Crystal record: CaMg2Ge2 (I4/mmm)

This crystal was derived from BaMg2Ge2 (I4/mmm) by replacing Ba by Ca.

VASP relaxed the cell in PBEsol, with PBE PAW potentials (Mg, Ca_sv, Ge_d), a 520 eV cutoff, Gaussian smearing of 0.1 eV. That geometry also served for the hybrid HSE06 (VASP). A copy was also relaxed with the machine-learned potential PET-OMat-S and r2SCAN (VASP).

Computing times, on virtual CPUs of a shared AMD EPYC server
Method | k-points | One run
PBEsol (VASP) | 8×8×8 | 52 s on 2 CPUs
r2SCAN (VASP) | 8×8×8 | 2.2 min on 2 CPUs
OFR2 (VASP) | 8×8×8 | 5.1 min on 16 CPUs
HSE06 (VASP) | 8×8×8 | 17 min on 16 CPUs
PET-OMat-S | n/a | under 1 s on 1 CPU
One run is the wall time to compute the 5-atom cell from scratch, at fixed geometry with those k-points, plus any analysis of its bands, orbitals and charges, which differs between methods. HSE06 (VASP) takes its exact exchange from every second k-point along each axis.

HSE06 tends to make a metal's bands too wide and its moments too large, so a GGA is often nearer to measurement. The density of states is a broadened average over interpolated bands, and can be 20% or more from the value at the Fermi level itself.

Property | Method and value
Formation energy (eV/atom) | PBEsol gives −0.437, PET-OMat-S gives −0.410, r2SCAN gives −0.477
Volume per atom (Å³) | PBEsol gives 21.89, PET-OMat-S gives 22.63, r2SCAN gives 22.09
Bulk modulus (GPa) | PET-OMat-S gives 46, r2SCAN gives 55
Density of states at E_F (states/eV per atom) | PBEsol gives 0.36, HSE06 gives 0.23, r2SCAN gives 0.29
Shear modulus (GPa) | PET-OMat-S gives 22, r2SCAN gives 32
Debye temperature from elasticity (K) | PET-OMat-S gives 296, r2SCAN gives 354
Highest phonon at Γ (cm⁻¹) | PBEsol gives 294, PET-OMat-S gives 278, r2SCAN gives 298

It has no band gap in PBEsol. It has none in HSE06 either.

At 0 K, PBEsol finds no imaginary vibration at the zone centre.

The crystal is tetragonal (I4/mmm). Its primitive cell in extended XYZ format, in Å:
5
Lattice="-4.3767 0 0 0 4.3767 0 2.1883 -2.1883 -5.7143" pbc="T T T"
Mg -2.188 0 -2.857
Mg 0 2.188 -2.857
Ge -2.188 2.188 -1.248
Ge 0 0 -4.466
Ca 0 0 0